Relaxed structures: ZrCoSi

Biaxial strain was applied to ZrCoSi in the (100) plane. Positive strain is tensile. The atoms and the rest of the lattice relaxed, so that the only stress is the imposed one.

ZrCoSi (Pnma), relaxed in HISS:
{"group": "Pnma", "cell": {"a": 6.417, "b": 3.829, "c": 7.005}, "sites": [["Co", "4c", 0.1358, 0.25, 0.432], ["Si", "4c", 0.2194, 0.75, 0.5994], ["Zr", "4c", 0.004, 0.25, 0.8002]]}

ZrCoSi (Pnma), -3% biaxial strain in the (100) plane, relaxed in r2SCAN:
{"group": "Pnma", "cell": {"a": 6.601, "b": 3.73, "c": 6.861}, "sites": [["Co", "4c", 0.1393, 0.25, 0.4296], ["Si", "4c", 0.2153, 0.75, 0.6045], ["Zr", "4c", 0.0026, 0.25, 0.8094]]}

ZrCoSi (Pnma), -3% biaxial strain in the (100) plane, relaxed in PBEsol:
{"group": "Pnma", "cell": {"a": 6.569, "b": 3.707, "c": 6.829}, "sites": [["Co", "4c", 0.1403, 0.25, 0.4294], ["Si", "4c", 0.2146, 0.75, 0.6061], ["Zr", "4c", 0.0029, 0.25, 0.812]]}

ZrCoSi (Pnma), -3% biaxial strain in the (100) plane, relaxed in HSE06:
{"group": "Pnma", "cell": {"a": 6.575, "b": 3.717, "c": 6.83}, "sites": [["Co", "4c", 0.1356, 0.25, 0.43], ["Si", "4c", 0.2177, 0.75, 0.6031], ["Zr", "4c", 0.0033, 0.25, 0.8061]]}

ZrCoSi (Pnma), -3% biaxial strain in the (100) plane, relaxed in HISS:
{"group": "Pnma", "cell": {"a": 6.543, "b": 3.711, "c": 6.803}, "sites": [["Co", "4c", 0.1348, 0.25, 0.4304], ["Si", "4c", 0.2179, 0.75, 0.6019], ["Zr", "4c", 0.003, 0.25, 0.8047]]}

ZrCoSi (Pnma), -1.5% biaxial strain in the (100) plane, relaxed in r2SCAN:
{"group": "Pnma", "cell": {"a": 6.523, "b": 3.788, "c": 6.968}, "sites": [["Co", "4c", 0.1408, 0.25, 0.4301], ["Si", "4c", 0.2163, 0.75, 0.6033], ["Zr", "4c", 0.0041, 0.25, 0.8065]]}

ZrCoSi (Pnma), -1.5% biaxial strain in the (100) plane, relaxed in PBEsol:
{"group": "Pnma", "cell": {"a": 6.484, "b": 3.764, "c": 6.935}, "sites": [["Co", "4c", 0.1422, 0.25, 0.4299], ["Si", "4c", 0.2159, 0.75, 0.6048], ["Zr", "4c", 0.0047, 0.25, 0.8084]]}

ZrCoSi (Pnma), -1.5% biaxial strain in the (100) plane, relaxed in HSE06:
{"group": "Pnma", "cell": {"a": 6.504, "b": 3.775, "c": 6.935}, "sites": [["Co", "4c", 0.1364, 0.25, 0.4306], ["Si", "4c", 0.2184, 0.75, 0.602], ["Zr", "4c", 0.004, 0.25, 0.8039]]}

ZrCoSi (Pnma), -1.5% biaxial strain in the (100) plane, relaxed in HISS:
{"group": "Pnma", "cell": {"a": 6.477, "b": 3.768, "c": 6.909}, "sites": [["Co", "4c", 0.1353, 0.25, 0.4312], ["Si", "4c", 0.2186, 0.75, 0.6008], ["Zr", "4c", 0.0037, 0.25, 0.8027]]}

ZrCoSi (Pnma), +1.5% biaxial strain in the (100) plane, relaxed in r2SCAN:
{"group": "Pnma", "cell": {"a": 6.392, "b": 3.903, "c": 7.18}, "sites": [["Co", "4c", 0.1434, 0.25, 0.4316], ["Si", "4c", 0.2172, 0.75, 0.6015], ["Zr", "4c", 0.0057, 0.25, 0.8029]]}

ZrCoSi (Pnma), +1.5% biaxial strain in the (100) plane, relaxed in PBEsol:
{"group": "Pnma", "cell": {"a": 6.344, "b": 3.879, "c": 7.146}, "sites": [["Co", "4c", 0.1457, 0.25, 0.4315], ["Si", "4c", 0.217, 0.75, 0.6031], ["Zr", "4c", 0.0068, 0.25, 0.8047]]}

ZrCoSi (Pnma), +1.5% biaxial strain in the (100) plane, relaxed in HSE06:
{"group": "Pnma", "cell": {"a": 6.382, "b": 3.89, "c": 7.146}, "sites": [["Co", "4c", 0.1376, 0.25, 0.4321], ["Si", "4c", 0.2199, 0.75, 0.5998], ["Zr", "4c", 0.0054, 0.25, 0.7995]]}

ZrCoSi (Pnma), +1.5% biaxial strain in the (100) plane, relaxed in HISS:
{"group": "Pnma", "cell": {"a": 6.363, "b": 3.883, "c": 7.119}, "sites": [["Co", "4c", 0.1359, 0.25, 0.4332], ["Si", "4c", 0.2206, 0.75, 0.598], ["Zr", "4c", 0.0048, 0.25, 0.798]]}

ZrCoSi (Pnma), +3% biaxial strain in the (100) plane, relaxed in r2SCAN:
{"group": "Pnma", "cell": {"a": 6.334, "b": 3.961, "c": 7.286}, "sites": [["Co", "4c", 0.1444, 0.25, 0.4325], ["Si", "4c", 0.2178, 0.75, 0.6005], ["Zr", "4c", 0.0064, 0.25, 0.8012]]}

ZrCoSi (Pnma), +3% biaxial strain in the (100) plane, relaxed in PBEsol:
{"group": "Pnma", "cell": {"a": 6.28, "b": 3.936, "c": 7.252}, "sites": [["Co", "4c", 0.1474, 0.25, 0.4326], ["Si", "4c", 0.2175, 0.75, 0.6026], ["Zr", "4c", 0.0078, 0.25, 0.8034]]}

ZrCoSi (Pnma), +3% biaxial strain in the (100) plane, relaxed in HSE06:
{"group": "Pnma", "cell": {"a": 6.328, "b": 3.947, "c": 7.252}, "sites": [["Co", "4c", 0.138, 0.25, 0.433], ["Si", "4c", 0.2208, 0.75, 0.5985], ["Zr", "4c", 0.0059, 0.25, 0.7973]]}

ZrCoSi (Pnma), +3% biaxial strain in the (100) plane, relaxed in HISS:
{"group": "Pnma", "cell": {"a": 6.313, "b": 3.94, "c": 7.224}, "sites": [["Co", "4c", 0.1361, 0.25, 0.4346], ["Si", "4c", 0.2217, 0.75, 0.5965], ["Zr", "4c", 0.0051, 0.25, 0.7959]]}

ZrCoSi (Pnma), +3% biaxial strain in the (100) plane, other dimensions held, relaxed in r2SCAN:
{"group": "Pnma", "cell": {"a": 6.454, "b": 3.961, "c": 7.286}, "sites": [["Co", "4c", 0.1419, 0.25, 0.4321], ["Si", "4c", 0.2175, 0.75, 0.6001], ["Zr", "4c", 0.0052, 0.25, 0.8008]]}

ZrCoSi (Pnma), +3% biaxial strain in the (100) plane, other dimensions held, relaxed in PBEsol:
{"group": "Pnma", "cell": {"a": 6.411, "b": 3.936, "c": 7.252}, "sites": [["Co", "4c", 0.1445, 0.25, 0.4319], ["Si", "4c", 0.2172, 0.75, 0.6019], ["Zr", "4c", 0.0063, 0.25, 0.8028]]}

ZrCoSi (Pnma), +3% biaxial strain in the (100) plane, other dimensions held, relaxed in HSE06:
{"group": "Pnma", "cell": {"a": 6.44, "b": 3.947, "c": 7.252}, "sites": [["Co", "4c", 0.1357, 0.25, 0.4331], ["Si", "4c", 0.2204, 0.75, 0.5984], ["Zr", "4c", 0.0051, 0.25, 0.7974]]}

ZrCoSi (Pnma), +3% biaxial strain in the (100) plane, other dimensions held, relaxed in HISS:
{"group": "Pnma", "cell": {"a": 6.417, "b": 3.94, "c": 7.224}, "sites": [["Co", "4c", 0.1338, 0.25, 0.4348], ["Si", "4c", 0.2215, 0.75, 0.5966], ["Zr", "4c", 0.0046, 0.25, 0.7961]]}
